Relaxed structures: BaTiO3

In BaTiO3, every Ba atom was replaced by Ca, Sr or Pb. Each began in the structure of BaTiO3, and the atoms and the lattice relaxed within its symmetry.

CaTiO3 (P4mm), unstable to distortion according to a learned potential, relaxed in PBE (Quantum ESPRESSO) (doubtful):
{"group": "P4mm", "cell": {"a": 3.762, "c": 4.52}, "sites": [["Ca", "1b", 0.5, 0.5, 0.698], ["O", "1a", 0, 0, 0.5149], ["O", "2c", 0, 0.5, 0.012], ["Ti", "1a", 0, 0, 0.1231]]}

SrTiO3 (P4mm), held on the lattice of BaTiO3, relaxed in PBE (Quantum ESPRESSO):
{"group": "P4mm", "cell": {"a": 3.991, "c": 4.219}, "sites": [["O", "1a", 0, 0, 0.5342], ["O", "2c", 0, 0.5, 0.043], ["Sr", "1b", 0.5, 0.5, 0.6313], ["Ti", "1a", 0, 0, 0.1084]]}
